Relaxed structures: Ti2HfMoC4

A uniaxial stress strained Ti2HfMoC4 along [001]. Positive strain is tensile. Indices refer to the conventional cell of the ordered crystal (P2/m). On the hexagonal axes of the simpler crystal in which Mo and Hf aren't told apart, [001] is of the type <10-10>. The atoms and the rest of the lattice relaxed, so that the only stress is the imposed one.

Ti2HfMoC4 (P2/m), +1.2% uniaxial strain along [001], relaxed in PBE (VASP):
{"group": "P2/m", "cell": {"a": 5.389, "b": 3.115, "c": 5.481, "beta": 109.44}, "sites": [["C", "2m", 0.2411, 0, 0.7402], ["C", "2n", 0.2458, 0.5, 0.255], ["Hf", "1e", 0.5, 0.5, 0], ["Mo", "1g", 0.5, 0, 0.5], ["Ti", "1a", 0, 0, 0], ["Ti", "1f", 0, 0.5, 0.5]]}

Ti2HfMoC4 (P2/m), +2.4% uniaxial strain along [001], relaxed in PBE (VASP):
{"group": "P2/m", "cell": {"a": 5.381, "b": 3.109, "c": 5.546, "beta": 109.66}, "sites": [["C", "2m", 0.2413, 0, 0.7399], ["C", "2n", 0.246, 0.5, 0.2548], ["Hf", "1e", 0.5, 0.5, 0], ["Mo", "1g", 0.5, 0, 0.5], ["Ti", "1a", 0, 0, 0], ["Ti", "1f", 0, 0.5, 0.5]]}

Ti2HfMoC4 (P2/m), +3.6% uniaxial strain along [001], relaxed in PBE (VASP):
{"group": "P2/m", "cell": {"a": 5.375, "b": 3.103, "c": 5.611, "beta": 109.93}, "sites": [["C", "2m", 0.2416, 0, 0.7397], ["C", "2n", 0.2461, 0.5, 0.2546], ["Hf", "1e", 0.5, 0.5, 0], ["Mo", "1g", 0.5, 0, 0.5], ["Ti", "1a", 0, 0, 0], ["Ti", "1f", 0, 0.5, 0.5]]}

Ti2HfMoC4 (P2/m), +3.6% uniaxial strain along [001], other dimensions held, relaxed in PBE (VASP):
{"group": "P2/m", "cell": {"a": 5.42, "b": 3.122, "c": 5.611, "beta": 109.89}, "sites": [["C", "2m", 0.2419, 0, 0.7398], ["C", "2n", 0.2466, 0.5, 0.2549], ["Hf", "1e", 0.5, 0.5, 0], ["Mo", "1g", 0.5, 0, 0.5], ["Ti", "1a", 0, 0, 0], ["Ti", "1f", 0, 0.5, 0.5]]}
